Relaxed structures: CdHgC4N4Se3S

In CdHgC4N4Se3S, every Cd atom was replaced by Ca, Co or Zn. Each began in the structure of CdHgC4N4Se3S, and the atoms and the lattice relaxed within its symmetry.

CdHgC4N4Se3S (P1), relaxed in r2SCANh:
14
Lattice="-5.845 5.8715 2.3255 5.843 -5.8487 2.2826 5.8502 5.854 -2.2814" pbc="T T T"
Se 4.15 4.412 -0.806
N 0.579 7.588 -0.003
N 4.087 0.577 0.061
C 8.518 -0.907 0.598
C 3.104 0.902 0.59
Se 7.346 4.157 0.858
Cd -0.035 5.888 1.215
S 1.747 1.377 1.366
C 4.956 -2.649 1.722
C 6.778 2.698 1.735
N 5.291 -1.688 2.276
Hg 5.838 5.865 2.279
N 1.708 5.298 2.378
Se -1.439 1.769 3.149

CoHgC4N4Se3S (P1), spin-polarized, relaxed in PBEsol (doubtful: two programs disagree under PBEsol):
14
Lattice="-5.5425 5.575 2.4933 5.5222 -5.5401 2.363 5.5645 5.5622 -2.4135" pbc="T T T"
Se 3.818 4.374 -0.828
N 4.043 0.443 -0.154
N 0.446 7.05 0.197
C 7.93 -0.706 0.515
C 3.105 0.714 0.505
Se 6.809 3.809 0.879
Co -0.022 5.585 1.277
S 1.825 1.119 1.436
C 4.797 -2.343 1.877
C 6.285 2.428 1.902
N 1.455 5.145 2.352
Hg 5.532 5.592 2.397
N 5.084 -1.425 2.55
Se -1.228 1.859 3.317

CoHgC4N4Se3S (P1), spin-polarized, relaxed in r2SCANh:
14
Lattice="-5.6015 5.6391 2.4777 5.5992 -5.6081 2.4019 5.595 5.6017 -2.4086" pbc="T T T"
Se 3.831 4.333 -0.869
N 4.051 0.466 -0.104
N 0.467 7.143 0.169
C 8.018 -0.781 0.541
C 3.115 0.763 0.52
Se 6.927 3.837 0.937
Co -0.029 5.637 1.285
S 1.822 1.207 1.412
C 4.831 -2.399 1.915
C 6.39 2.448 1.936
N 1.491 5.159 2.39
Hg 5.58 5.623 2.416
N 5.127 -1.487 2.565
Se -1.274 1.861 3.364

ZnHgC4N4Se3S (P1), relaxed in PBEsol (doubtful: two programs disagree under PBEsol):
14
Lattice="-5.5839 5.615 2.5018 5.5647 -5.579 2.3766 5.6056 5.6008 -2.4197" pbc="T T T"
Se 3.877 4.403 -0.829
N 4.034 0.443 -0.127
N 0.447 7.139 0.173
C 8.025 -0.712 0.533
C 3.094 0.717 0.52
Se 6.863 3.867 0.885
Zn -0.023 5.625 1.287
S 1.807 1.129 1.445
C 4.833 -2.394 1.879
C 6.334 2.479 1.903
N 1.506 5.184 2.391
Hg 5.577 5.634 2.411
N 5.126 -1.477 2.542
Se -1.241 1.842 3.332

ZnHgC4N4Se3S (P1), relaxed in r2SCANh:
14
Lattice="-5.6079 5.644 2.4829 5.6001 -5.6131 2.3988 5.6085 5.6138 -2.4139" pbc="T T T"
Se 3.849 4.34 -0.874
N 4.047 0.467 -0.101
N 0.464 7.16 0.159
C 8.034 -0.775 0.536
C 3.113 0.766 0.521
Se 6.94 3.851 0.936
Zn -0.034 5.647 1.287
S 1.82 1.211 1.413
C 4.836 -2.406 1.909
C 6.395 2.46 1.929
N 1.501 5.174 2.395
Hg 5.589 5.635 2.414
N 5.136 -1.494 2.554
Se -1.28 1.856 3.365

CoHgC4N4Se3S (P1), held on the lattice of CdHgC4N4Se3S, spin-polarized, relaxed in r2SCAN (doubtful: two programs disagree under PBEsol):
14
Lattice="-5.8588 5.8865 2.2955 5.8554 -5.8633 2.249 5.8771 5.8817 -2.2512" pbc="T T T"
Se 3.973 4.622 -0.822
N 4.258 0.415 -0.091
N 0.417 7.47 0.133
C 8.39 -0.696 0.5
C 3.279 0.71 0.477
Se 7.198 3.978 0.872
Co -0.018 5.906 1.185
S 1.957 1.172 1.315
C 5.151 -2.497 1.802
C 6.61 2.563 1.807
N 1.562 5.501 2.227
Hg 5.864 5.893 2.233
N 5.459 -1.536 2.383
Se -1.261 1.973 3.142

CoHgC4N4Se3S (P1), held on the lattice of CdHgC4N4Se3S, spin-polarized, relaxed in PBEsol (doubtful: two programs disagree under PBEsol):
14
Lattice="-5.7717 5.8016 2.4369 5.7559 -5.7708 2.335 5.8344 5.8334 -2.3699" pbc="T T T"
Se 3.942 4.794 -0.838
N -0.29 4.305 0.191
N 0.348 7.364 0.192
C 8.279 -0.512 0.489
C 3.258 0.563 0.472
Se 6.932 3.924 0.882
Co 0.002 5.837 1.251
S 1.961 0.942 1.391
C 5.195 -2.417 1.891
C 6.397 2.541 1.9
N 1.541 5.535 2.305
Hg 5.808 5.859 2.342
N -1.541 6.134 2.284
Se -1.077 2.005 3.289

CoHgC4N4Se3S (P1), held on the lattice of CdHgC4N4Se3S, spin-polarized, relaxed in r2SCANh:
14
Lattice="-5.834 5.864 2.332 5.8316 -5.8394 2.2831 5.8581 5.8634 -2.2831" pbc="T T T"
Se 3.976 4.621 -0.84
N 4.226 0.412 -0.091
N 0.418 7.46 0.139
C 8.371 -0.684 0.504
C 3.255 0.703 0.481
Se 7.163 3.979 0.894
Co -0.015 5.885 1.206
S 1.935 1.157 1.329
C 5.136 -2.495 1.835
C 6.583 2.567 1.842
N 1.576 5.484 2.264
Hg 5.847 5.877 2.27
N 5.44 -1.543 2.422
Se -1.245 1.959 3.198
